Relaxed structures: Fe4PtPd2Ni3

The amount of Co in Fe4PtPd2Ni3 was varied, by putting it in place of one Fe atom (site 4 of 4) in cells of 20 and 10 atoms. In each cell the atoms and the lattice relaxed.

Co substituting for Fe (site 4 of 4) in Fe4PtPd2Ni3 (P4mm), 12.5% Co, spin-polarized, relaxed in PBEsol:
20
Lattice="-2.5988 2.5988 0 -2.5988 -2.5988 0 2.5988 0 17.9999" pbc="T T T"
Pd -1.299 -1.299 1.928
Pd -1.299 1.299 1.928
Fe -2.599 0 3.806
Fe 0 0 3.81
Ni -1.299 -1.299 5.477
Ni -1.299 1.299 5.477
Fe -2.599 0 7.147
Fe 0 0 7.147
Pd -1.299 -1.299 9.058
Pd -1.299 1.299 9.058
Fe -2.599 0 10.963
Fe 0 0 10.962
Ni -1.299 -1.299 12.635
Ni -1.299 1.299 12.635
Fe -2.599 0 14.291
Co 0 0 14.281
Ni -1.299 -1.299 15.911
Ni -1.299 1.299 15.911
Pt -2.599 0 17.8
Pt 0 0 17.772

Co substituting for Fe (site 4 of 4) in Fe4PtPd2Ni3 (P4mm), 12.5% Co, spin-polarized, relaxed in r2SCAN:
20
Lattice="-2.6343 2.6343 0 -2.6343 -2.6343 0 2.6343 0 18.0765" pbc="T T T"
Pd -1.317 -1.317 1.921
Pd -1.317 1.317 1.921
Fe -2.634 0 3.811
Fe 0 0 3.815
Ni -1.317 -1.317 5.495
Ni -1.317 1.317 5.495
Fe -2.634 0 7.172
Fe 0 0 7.171
Pd -1.317 -1.317 9.097
Pd -1.317 1.317 9.097
Fe -2.634 0 11.021
Fe 0 0 11.024
Ni -1.317 -1.317 12.71
Ni -1.317 1.317 12.71
Fe -2.634 0 14.36
Co 0 0 14.35
Ni -1.317 -1.317 15.987
Ni -1.317 1.317 15.987
Pt 0 0 17.831
Pt -2.634 0 17.867

Co substituting for Fe (site 4 of 4) in Fe4PtPd2Ni3 (P4mm), 25% Co, spin-polarized, relaxed in PBEsol:
10
Lattice="2.5988 0 0 0 2.5988 0 0 0 17.9397" pbc="T T T"
Pd 1.299 1.299 1.907
Fe 0 0 3.789
Ni 1.299 1.299 5.457
Fe 0 0 7.127
Pd 1.299 1.299 9.038
Fe 0 0 10.942
Ni 1.299 1.299 12.617
Co 0 0 14.253
Ni 1.299 1.299 15.835
Pt 0 0 17.706

Co substituting for Fe (site 4 of 4) in Fe4PtPd2Ni3 (P4mm), 25% Co, spin-polarized, relaxed in r2SCAN:
10
Lattice="2.6363 0 0 0 2.6363 0 0 0 17.97" pbc="T T T"
Pd 1.318 1.318 1.888
Fe 0 0 3.779
Ni 1.318 1.318 5.462
Fe 0 0 7.138
Pd 1.318 1.318 9.061
Fe 0 0 10.984
Ni 1.318 1.318 12.673
Co 0 0 14.296
Ni 1.318 1.318 15.85
Pt 0 0 17.704
